Computed properties of Gd3YO4F4 (Cm)

Gd3YO4F4 was modelled from ErOF (R-3m) by replacing Er by Gd, then replacing 25% of the Gd by Y in an ordered pattern.

How was it computed?
The DFT code relaxed the cell in PBEsol, with the DFT code's soft PAW datasets, plane waves to 420 eV, Gaussian smearing of 0.02 eV. A copy was also relaxed with the hybrid HSE06.

Computing times, on virtual CPUs of a shared AMD EPYC server
Method | k-points | One run
PBEsol | 7×4×7 | 2.3 min on 2 CPUs
HSE06 | 4×3×4 | 1.7 min on 4 CPUs
One run is the wall time to compute the 12-atom cell from scratch, at fixed geometry with those k-points, plus any analysis of its bands, orbitals and charges, which differs between methods. Semilocal runs correct the energies, forces and stresses of HSE06 for a coarse k-mesh, and a single run's time leaves them out.

PBEsol: Without U the 4f levels lie too near the Fermi level. HSE06: An open 4f shell can settle in one of several states, which need not be the lowest. The HSE06 k-mesh is coarse, which can put its gap about 0.05 eV off. Bulk Gd3YO4F4 was computed with parallel spins. At its relaxed geometry under PBEsol, the lower of two antiparallel starts ends within 15 meV per magnetic atom, so the true order is left open.

What does the calculation predict?
Property | PBEsol | HSE06
Band gap (eV) | 3.53 | 6.31
Formation energy (eV/atom) | −3.884 | −3.972
Spin moment per atom (μB) | 1.75 | 1.75
Volume per atom (Å³) | 13.40 | 13.69

In PBEsol the valence edge is mainly O p and Gd f; the conduction edge is mainly Gd f.

What is known of its stability?
At 0 K, PBEsol finds no imaginary vibration at the zone centre.

Where are the atoms?
{"space_group": "Cm (No. 8)", "abc_angstrom": [12.913, 3.82, 6.616], "angles": [90, 99.82, 90], "sites": [["O", "2a", 0.1843, 0, 0.0615], ["O", "2a", 0.6835, 0, 0.5611], ["O", "2a", 0.8176, 0, 0.9419], ["O", "2a", 0.3179, 0, 0.4365], ["F", "2a", 0.0549, 0, 0.6846], ["F", "2a", 0.5532, 0, 0.185], ["F", "2a", 0.9434, 0, 0.3105], ["F", "2a", 0.4436, 0, 0.8186], ["Y", "2a", 0.3619, 0, 0.1205], ["Gd", "2a", 0.8625, 0, 0.6208], ["Gd", "2a", 0.6389, 0, 0.8805], ["Gd", "2a", 0.1382, 0, 0.3786]]}